Relaxed structures: Th3N4

The amount of P in Th3N4 was varied, by putting it in place of one N atom (3-fold site) in cells of 49, 28 and 7 atoms. In each cell the atoms and the lattice relaxed.

Th3N4 (R-3m), relaxed in HSE06:
{"group": "R-3m", "cell": {"a": 3.856, "c": 27.387}, "sites": [["N", "6c", 0, 0, 0.1326], ["N", "6c", 0, 0, 0.377], ["Th", "3a", 0, 0, 0], ["Th", "6c", 0, 0, 0.2217]]}

Th3N4 (R-3m), relaxed in r2SCAN+D3(BJ)-ATM+SOC:
{"group": "R-3m", "cell": {"a": 3.867, "c": 27.364}, "sites": [["N", "6c", 0, 0, 0.1324], ["N", "6c", 0, 0, 0.377], ["Th", "3a", 0, 0, 0], ["Th", "6c", 0, 0, 0.222]]}

P substituting for N (3-fold site) in Th3N4 (R-3m), 3.57% P, relaxed in HSE06:
{"group": "R3", "cell": {"a": 10.256, "c": 27.69}, "sites": [["N", "3a", 0, 0, 0.2945], ["N", "3a", 0, 0, 0.5623], ["N", "3a", 0, 0, 0.8052], ["N", "9b", 0.0431, 0.2393, 0.7196], ["N", "9b", 0.0478, 0.2386, 0.2258], ["N", "9b", 0.0491, 0.2394, 0.9601], ["N", "9b", 0.055, 0.2372, 0.4729], ["N", "9b", 0.1361, 0.7172, 0.8072], ["N", "9b", 0.143, 0.7165, 0.5614], ["N", "9b", 0.1465, 0.7186, 0.2962], ["N", "9b", 0.1516, 0.7219, 0.0523], ["P", "3a", 0, 0, 0.047], ["Th", "3a", 0, 0, 0.2062], ["Th", "3a", 0, 0, 0.4277], ["Th", "3a", 0, 0, 0.6498], ["Th", "9b", 0.0437, 0.2366, 0.3162], ["Th", "9b", 0.0496, 0.2372, 0.8738], ["Th", "9b", 0.0503, 0.2567, 0.1001], ["Th", "9b", 0.1374, 0.7074, 0.4282], ["Th", "9b", 0.1413, 0.7154, 0.648], ["Th", "9b", 0.1426, 0.7125, 0.2072]]}

P substituting for N (3-fold site) in Th3N4 (R-3m), 3.57% P, relaxed in PBEsol:
{"group": "R3", "cell": {"a": 10.242, "c": 27.22}, "sites": [["N", "3a", 0, 0, 0.0909], ["N", "3a", 0, 0, 0.5804], ["N", "3a", 0, 0, 0.8482], ["N", "9b", 0.0435, 0.2405, 0.0052], ["N", "9b", 0.0467, 0.2386, 0.5113], ["N", "9b", 0.0487, 0.2378, 0.2459], ["N", "9b", 0.0569, 0.2364, 0.7584], ["N", "9b", 0.136, 0.7154, 0.0929], ["N", "9b", 0.1424, 0.7165, 0.8468], ["N", "9b", 0.1471, 0.7194, 0.5821], ["N", "9b", 0.1503, 0.7223, 0.3378], ["P", "3a", 0, 0, 0.3334], ["Th", "3a", 0, 0, 0.4914], ["Th", "3a", 0, 0, 0.7133], ["Th", "3a", 0, 0, 0.9362], ["Th", "9b", 0.0426, 0.2366, 0.6024], ["Th", "9b", 0.0492, 0.236, 0.1588], ["Th", "9b", 0.0505, 0.2556, 0.3867], ["Th", "9b", 0.1375, 0.7084, 0.7136], ["Th", "9b", 0.1407, 0.7155, 0.9345], ["Th", "9b", 0.1431, 0.7128, 0.4924]]}

P substituting for N (3-fold site) in Th3N4 (R-3m), 3.57% P, relaxed in r2SCAN:
{"group": "R3", "cell": {"a": 10.301, "c": 27.766}, "sites": [["N", "3a", 0, 0, 0.2337], ["N", "3a", 0, 0, 0.7231], ["N", "3a", 0, 0, 0.9909], ["N", "9b", 0.043, 0.2397, 0.1482], ["N", "9b", 0.0476, 0.2386, 0.6542], ["N", "9b", 0.0491, 0.2392, 0.3887], ["N", "9b", 0.0555, 0.2369, 0.9013], ["N", "9b", 0.1355, 0.7168, 0.2358], ["N", "9b", 0.1429, 0.7166, 0.9899], ["N", "9b", 0.1466, 0.7188, 0.7249], ["N", "9b", 0.1517, 0.7223, 0.4808], ["P", "3a", 0, 0, 0.4758], ["Th", "3a", 0, 0, 0.0785], ["Th", "3a", 0, 0, 0.6347], ["Th", "3a", 0, 0, 0.8563], ["Th", "9b", 0.0434, 0.2366, 0.7449], ["Th", "9b", 0.0496, 0.237, 0.3022], ["Th", "9b", 0.0505, 0.2566, 0.5289], ["Th", "9b", 0.1375, 0.7076, 0.8567], ["Th", "9b", 0.1411, 0.7154, 0.0767], ["Th", "9b", 0.1426, 0.7125, 0.6356]]}

P substituting for N (3-fold site) in Th3N4 (R-3m), 6.25% P, relaxed in HSE06:
{"group": "R3m", "cell": {"a": 7.786, "c": 27.927}, "sites": [["N", "3a", 0, 0, 0.3654], ["N", "3a", 0, 0, 0.6344], ["N", "3a", 0, 0, 0.8787], ["N", "9b", 0.0016, 0.5008, 0.365], ["N", "9b", 0.1675, 0.3351, 0.964], ["N", "9b", 0.1737, 0.3474, 0.2122], ["N", "9b", 0.1754, 0.3507, 0.4593], ["P", "3a", 0, 0, 0.1168], ["Th", "3a", 0, 0, 0.2767], ["Th", "3a", 0, 0, 0.5003], ["Th", "3a", 0, 0, 0.7223], ["Th", "9b", 0.007, 0.5035, 0.279], ["Th", "9b", 0.019, 0.5095, 0.5045], ["Th", "9b", 0.1672, 0.3344, 0.0511]]}

P substituting for N (3-fold site) in Th3N4 (R-3m), 6.25% P, relaxed in PBEsol:
{"group": "R3m", "cell": {"a": 7.773, "c": 27.462}, "sites": [["N", "3a", 0, 0, 0.3649], ["N", "3a", 0, 0, 0.6347], ["N", "3a", 0, 0, 0.879], ["N", "9b", 0.0008, 0.5004, 0.3653], ["N", "9b", 0.1675, 0.335, 0.9636], ["N", "9b", 0.1739, 0.3478, 0.2121], ["N", "9b", 0.1749, 0.3498, 0.4589], ["P", "3a", 0, 0, 0.1173], ["Th", "3a", 0, 0, 0.276], ["Th", "3a", 0, 0, 0.4994], ["Th", "3a", 0, 0, 0.7231], ["Th", "9b", 0.0072, 0.5036, 0.2785], ["Th", "9b", 0.0181, 0.5091, 0.5051], ["Th", "9b", 0.1676, 0.3351, 0.0518]]}

P substituting for N (3-fold site) in Th3N4 (R-3m), 6.25% P, relaxed in r2SCAN:
{"group": "R3m", "cell": {"a": 7.82, "c": 28.004}, "sites": [["N", "3a", 0, 0, 0.1212], ["N", "3a", 0, 0, 0.3656], ["N", "3a", 0, 0, 0.6346], ["N", "9b", 0.0019, 0.501, 0.3694], ["N", "9b", 0.0148, 0.5074, 0.1212], ["N", "9b", 0.0179, 0.509, 0.8741], ["N", "9b", 0.1674, 0.3348, 0.9683], ["P", "3a", 0, 0, 0.8831], ["Th", "3a", 0, 0, 0.2774], ["Th", "3a", 0, 0, 0.4999], ["Th", "3a", 0, 0, 0.7234], ["Th", "9b", 0.0013, 0.5006, 0.2821], ["Th", "9b", 0.1702, 0.3404, 0.0545], ["Th", "9b", 0.1761, 0.3522, 0.8287]]}

P substituting for N (3-fold site) in Th3N4 (R-3m), 25% P, relaxed in HSE06:
7
Lattice="-1.9809 -3.431 0 -1.9809 3.431 0 0 2.2873 -9.7602" pbc="T T T"
P -1.981 1.144 -8.342
Th -1.981 3.431 -6.334
N -1.981 -1.144 -5.682
N -1.981 3.431 -3.795
Th -1.981 -1.144 -3.374
N -1.981 1.144 -1.359
Th -1.981 3.431 -0.394

P substituting for N (3-fold site) in Th3N4 (R-3m), 25% P, relaxed in PBEsol:
7
Lattice="-1.9748 -3.4204 0 -1.9748 3.4204 0 0 2.2803 -9.6257" pbc="T T T"
P -1.975 1.14 -8.233
Th -1.975 3.42 -6.251
N -1.975 -1.14 -5.603
N -1.975 3.42 -3.734
Th -1.975 -1.14 -3.301
N -1.975 1.14 -1.354
Th -1.975 3.42 -0.402

P substituting for N (3-fold site) in Th3N4 (R-3m), 25% P, relaxed in r2SCAN:
7
Lattice="-1.9896 -3.4461 0 -1.9896 3.4461 0 0 2.2974 -9.7943" pbc="T T T"
P -1.99 1.149 -8.374
Th -1.99 3.446 -6.359
N -1.99 -1.149 -5.7
N -1.99 3.446 -3.805
Th -1.99 -1.149 -3.381
N -1.99 1.149 -1.364
Th -1.99 3.446 -0.399

P substituting for N (3-fold site) in Th3N4 (R-3m), 25% P, relaxed in r2SCAN+D3(BJ)-ATM+SOC:
7
Lattice="-1.9846 -3.4374 0 -1.9846 3.4374 0 0 2.2916 -9.7601" pbc="T T T"
P -1.985 1.146 -8.346
Th -1.985 3.437 -6.339
N -1.985 -1.146 -5.682
N -1.985 3.437 -3.787
Th -1.985 -1.146 -3.364
N -1.985 1.146 -1.364
Th -1.985 3.437 -0.4
